Fe4PdMn4 (I4/mmm)

Fe4PdMn4 was derived from Fe4PtNi4 (I4/mmm) by replacing Ni by Mn, then replacing Pt by Pd.

Method
Structure relaxed by r2SCAN in the program VASP. Relaxed separately: the machine-learned potential SevenNet-l3i5.

Computing times, on virtual CPUs of a shared Intel Xeon server
Method | k-points | One run
r2SCAN (VASP) | 10×10×10 | not given
r2SCAN (GPAW) | 10×10×10 | 34 min on 8 CPUs
mBEEF (VASP) | 10×10×10 | not given
SevenNet-l3i5 | n/a | under 1 s on 1 CPU
PBEsol+DMFT (w2dynamics) | 10×10×10 | not given
One run is the wall time to compute the 9-atom cell from scratch, at fixed geometry with those k-points, plus any analysis of its bands, orbitals and charges, which differs between methods. DMFT's k-points and times are for primitive cells, which can have fewer atoms, and one run covers its bands and all the iterations of its loop.

r2SCAN tends to overstate a metal's moments. The formation energy's elemental references include antiferromagnetic fcc Mn. The density of states is a broadened average over interpolated bands, and can be 20% or more from the value at the Fermi level itself. The spins were started parallel, and another order may lie lower.

Structure
{"space_group": "I4/mmm (No. 139)", "abc_angstrom": [8.234, 8.234, 3.676], "angles": [90, 90, 90], "sites": [["Fe", "8h", 0.3258, 0.3258, 0], ["Mn", "8i", 0, 0.3246, 0], ["Pd", "2a", 0, 0, 0]]}

Properties
Property | r2SCAN | SevenNet-l3i5
Formation energy (eV/atom) | 0.073 | −0.009
Spin moment per atom (μB) | 3.02 | n/a
Volume per atom (Å³) | 13.85 | 11.25
Bulk modulus (GPa) | n/a | 221
Density of states at E_F (states/eV per atom) | 0.63 | n/a

It has no band gap in r2SCAN, and the states at the Fermi level are mainly Fe d and Mn d. Dynamical mean-field theory (PBEsol+DMFT in w2dynamics; U = 6.6 eV and J = 0.82 eV on Fe d; U = 6 eV and J = 0.76 eV on Mn d; U = 5.1 eV and J = 0.7 eV on Pd d) describes the paramagnet at 600 K. Such results depend on U and J. The paramagnet is a bad metal, in which d electrons of Mn scatter too strongly to form quasiparticles, so it has no mass enhancement. It has unscreened d moments of up to 3.5 μB.

Stability
At 0 K, SevenNet-l3i5 finds no imaginary vibration in a supercell of 72 atoms. In r2SCAN it is unstable against its elements.